Relaxed structures: Cd2Zn2S3Se

One point defect at a time was put into Cd2Zn2S3Se: Zn vacancy (next to 4 S); Se vacancy. The perfect cell has 32 atoms. Its lattice was held, and the atoms relaxed.

Cd2Zn2S3Se (P2), relaxed in r2SCAN:
{"group": "P2", "cell": {"a": 8.045, "b": 5.69, "c": 9.009, "beta": 116.44}, "sites": [["Cd", "2e", 0.137, 0.992, 0.2614], ["Cd", "2e", 0.2664, 0.504, 0.0087], ["S", "1a", 0, 0.7479, 0], ["S", "1c", 0.5, 0.7971, 0], ["S", "2e", 0.2635, 0.7298, 0.5169], ["S", "2e", 0.3965, 0.2487, 0.2668], ["Se", "2e", 0.1305, 0.2517, 0.7369], ["Zn", "1b", 0, 0.5196, 0.5], ["Zn", "1d", 0.5, 0.4927, 0.5], ["Zn", "2e", 0.3782, 0.9953, 0.7427]]}

Cd2Zn2S3Se (P2), relaxed in PBEsol:
{"group": "P2", "cell": {"a": 7.984, "b": 5.649, "c": 8.937, "beta": 116.45}, "sites": [["Cd", "2e", 0.1369, 0.9921, 0.2609], ["Cd", "2e", 0.2661, 0.504, 0.0085], ["S", "1a", 0, 0.7477, 0], ["S", "1c", 0.5, 0.7958, 0], ["S", "2e", 0.2634, 0.7302, 0.5163], ["S", "2e", 0.3959, 0.2489, 0.2661], ["Se", "2e", 0.1304, 0.2515, 0.7368], ["Zn", "1b", 0, 0.521, 0.5], ["Zn", "1d", 0.5, 0.4928, 0.5], ["Zn", "2e", 0.3786, 0.9947, 0.7428]]}

Cd2Zn2S3Se (P2), relaxed in r2SCAN+D3(BJ)-ATM:
{"group": "P2", "cell": {"a": 8.012, "b": 5.668, "c": 8.974, "beta": 116.43}, "sites": [["Cd", "2e", 0.137, 0.9918, 0.2613], ["Cd", "2e", 0.2669, 0.5037, 0.0088], ["S", "1a", 0, 0.7473, 0], ["S", "1c", 0.5, 0.7978, 0], ["S", "2e", 0.2636, 0.7297, 0.5169], ["S", "2e", 0.3966, 0.2487, 0.2669], ["Se", "2e", 0.1304, 0.2518, 0.7367], ["Zn", "1b", 0, 0.5202, 0.5], ["Zn", "1d", 0.5, 0.493, 0.5], ["Zn", "2e", 0.378, 0.9952, 0.7425]]}

A neutral Zn vacancy (next to 4 S) in Cd2Zn2S3Se (P2), 32-atom cell, relaxed in r2SCAN:
{"group": "C2", "cell": {"a": 16.09, "b": 11.381, "c": 9.019, "beta": 116.57}, "sites": [["Cd", "4c", 0.0569, 0.9977, 0.2634], ["Cd", "4c", 0.0618, 0.5116, 0.2691], ["Cd", "4c", 0.1259, 0.7514, 0.979], ["Cd", "4c", 0.1276, 0.2488, 0.9929], ["S", "2a", 0, 0.122, 0], ["S", "2a", 0, 0.6272, 0], ["S", "4c", 0.0665, 0.3783, 0.7347], ["S", "4c", 0.0669, 0.8727, 0.723], ["S", "4c", 0.124, 0.1348, 0.5146], ["S", "4c", 0.1364, 0.6329, 0.5259], ["S", "4c", 0.2496, 0.1035, 0.9993], ["Se", "4c", 0.1934, 0.8699, 0.2614], ["Se", "4c", 0.1946, 0.3775, 0.2635], ["Zn", "2b", 0, 0.2565, 0.5], ["Zn", "4c", 0.1808, 0.002, 0.7438], ["Zn", "4c", 0.1872, 0.5027, 0.7441], ["Zn", "4c", 0.2473, 0.2366, 0.4966]]}

A neutral Zn vacancy (next to 4 S) in Cd2Zn2S3Se (P2), 32-atom cell, relaxed in PBEsol:
{"group": "C2", "cell": {"a": 15.967, "b": 11.298, "c": 8.947, "beta": 116.58}, "sites": [["Cd", "4c", 0.0561, 0.9972, 0.2627], ["Cd", "4c", 0.062, 0.5116, 0.2689], ["Cd", "4c", 0.1257, 0.7521, 0.979], ["Cd", "4c", 0.1276, 0.2488, 0.9934], ["S", "2a", 0, 0.1217, 0], ["S", "2a", 0, 0.6275, 0], ["S", "4c", 0.0658, 0.8705, 0.7196], ["S", "4c", 0.0664, 0.3784, 0.7354], ["S", "4c", 0.1238, 0.1342, 0.514], ["S", "4c", 0.1341, 0.6348, 0.5247], ["S", "4c", 0.2497, 0.1042, 0.9993], ["Se", "4c", 0.1934, 0.8704, 0.2614], ["Se", "4c", 0.1949, 0.3775, 0.264], ["Zn", "2b", 0, 0.2564, 0.5], ["Zn", "4c", 0.18, 0.0017, 0.744], ["Zn", "4c", 0.1866, 0.5035, 0.7431], ["Zn", "4c", 0.2477, 0.2355, 0.4971]]}

A neutral Zn vacancy (next to 4 S) in Cd2Zn2S3Se (P2), 32-atom cell, relaxed in r2SCAN+D3(BJ)-ATM:
{"group": "C2", "cell": {"a": 16.024, "b": 11.336, "c": 8.984, "beta": 116.56}, "sites": [["Cd", "4c", 0.0565, 0.9969, 0.2636], ["Cd", "4c", 0.0615, 0.5126, 0.2697], ["Cd", "4c", 0.1262, 0.7517, 0.9788], ["Cd", "4c", 0.1275, 0.2488, 0.9932], ["S", "2a", 0, 0.1212, 0], ["S", "2a", 0, 0.6276, 0], ["S", "4c", 0.0665, 0.3782, 0.7347], ["S", "4c", 0.0665, 0.8711, 0.7204], ["S", "4c", 0.1241, 0.1347, 0.5143], ["S", "4c", 0.1351, 0.6346, 0.5265], ["S", "4c", 0.2492, 0.1031, 0.9987], ["Se", "4c", 0.1935, 0.87, 0.2615], ["Se", "4c", 0.1941, 0.3779, 0.2637], ["Zn", "2b", 0, 0.2563, 0.5], ["Zn", "4c", 0.1805, 0.0015, 0.7431], ["Zn", "4c", 0.187, 0.5031, 0.7438], ["Zn", "4c", 0.2475, 0.2364, 0.4965]]}

A neutral Se vacancy in Cd2Zn2S3Se (P2), 32-atom cell, relaxed in r2SCAN:
31
Lattice="4.0279 0 8.0694 -8.0449 5.6905 -0.0055 -8.0449 -5.6905 -0.0055" pbc="T T T"
Cd -10.162 -2.729 -0.003
S -8.016 4.194 -0.004
Cd -6.032 -2.798 0.078
S -4.04 -1.172 0.059
Zn -12.194 -0.089 1.989
S -5.957 1.457 2.024
Cd 0.105 -0.076 2.087
Cd -7.988 -0.044 2.115
Se -10.212 1.392 2.126
S -5.924 -4.229 2.189
Zn -4.131 0.016 2.155
Se -2.084 1.42 2.197
Zn -10.109 -2.604 3.935
S -4.123 4.167 3.922
Zn -2.112 -2.737 4.047
Zn -6.065 2.716 3.993
Zn -5.985 -2.826 4.087
S -4.044 -1.386 4.061
S -8.044 -1.559 4.216
S -8.04 4.138 4.174
S -6.061 1.365 5.902
S -6.181 -4.253 5.973
Cd -12.116 -0.032 6.013
Se -9.944 1.433 5.959
Zn 0.303 -0.247 6.058
Zn -7.941 -0.04 6.064
Cd -3.528 0.458 6.06
Cd -2.07 2.449 7.508
S -8.232 -1.316 8.022
S -4.036 -1.325 7.998
Cd -6.115 2.825 7.986

A neutral Se vacancy in Cd2Zn2S3Se (P2), 32-atom cell, relaxed in PBEsol (doubtful: this method may have relaxed the cell to another structure than the given one):
31
Lattice="3.9976 0 8.0047 -7.9836 5.6492 -0.0057 -7.9836 -5.6492 -0.0057" pbc="T T T"
Cd -10.049 -2.681 0.035
S -4.007 -1.166 0.037
Cd -5.986 -2.778 0.07
S -5.933 1.441 1.945
Zn -12.094 -0.11 2
Cd -7.942 -0.083 2.118
Zn -4.081 0.036 2.097
Cd 0.083 -0.041 2.06
Se -10.131 1.378 2.101
S -5.874 -4.194 2.17
Se -2.071 1.448 2.225
Zn -6.017 2.717 3.91
S -4.084 4.105 3.904
Zn -2.096 -2.707 4.007
S -4.014 -1.354 4.007
Zn -5.957 -2.788 4.06
S -7.976 4.111 4.11
S -8.017 -1.588 4.192
Zn -2.101 2.832 4.261
S -6.023 1.373 5.824
Cd -12.025 -0.034 5.938
Cd -3.547 0.494 5.929
Se -9.861 1.419 5.902
S -6.109 -4.198 5.95
Zn 0.37 -0.264 5.985
Zn -7.871 -0.061 5.987
Cd -2.054 2.516 7.432
S -3.974 -1.262 7.888
Cd -6.072 2.799 7.912
S -8.156 -1.307 7.956
S -3.97 4.176 7.995

A neutral Se vacancy in Cd2Zn2S3Se (P2), 32-atom cell, relaxed in r2SCAN+D3(BJ)-ATM (doubtful: this method may have relaxed the cell to another structure than the given one):
31
Lattice="4.0116 0 8.0387 -8.0121 5.6682 -0.0056 -8.0121 -5.6682 -0.0056" pbc="T T T"
Cd -10.089 -2.69 0.038
S -4.022 -1.159 0.035
Cd -6.009 -2.787 0.077
Zn -12.137 -0.106 2.012
S -5.95 1.451 1.96
Cd -7.969 -0.079 2.128
Cd 0.087 -0.052 2.066
Zn -4.098 0.039 2.109
Se -10.17 1.383 2.115
S -5.896 -4.208 2.188
Se -2.076 1.447 2.234
Zn -6.039 2.723 3.93
S -4.097 4.118 3.92
Zn -2.107 -2.721 4.026
S -4.031 -1.365 4.019
Zn -5.98 -2.797 4.081
S -8.008 4.125 4.137
S -8.047 -1.592 4.215
Zn -2.102 2.853 4.252
S -6.043 1.369 5.845
Cd -3.535 0.495 5.946
Se -9.897 1.427 5.931
S -6.143 -4.213 5.974
Zn 0.362 -0.262 6.01
Zn -7.901 -0.057 6.017
Cd -12.068 -0.03 5.966
Cd -2.049 2.513 7.448
S -3.992 -1.266 7.921
Cd -6.099 2.8 7.944
S -8.186 -1.301 7.995
S -3.984 4.183 8.026
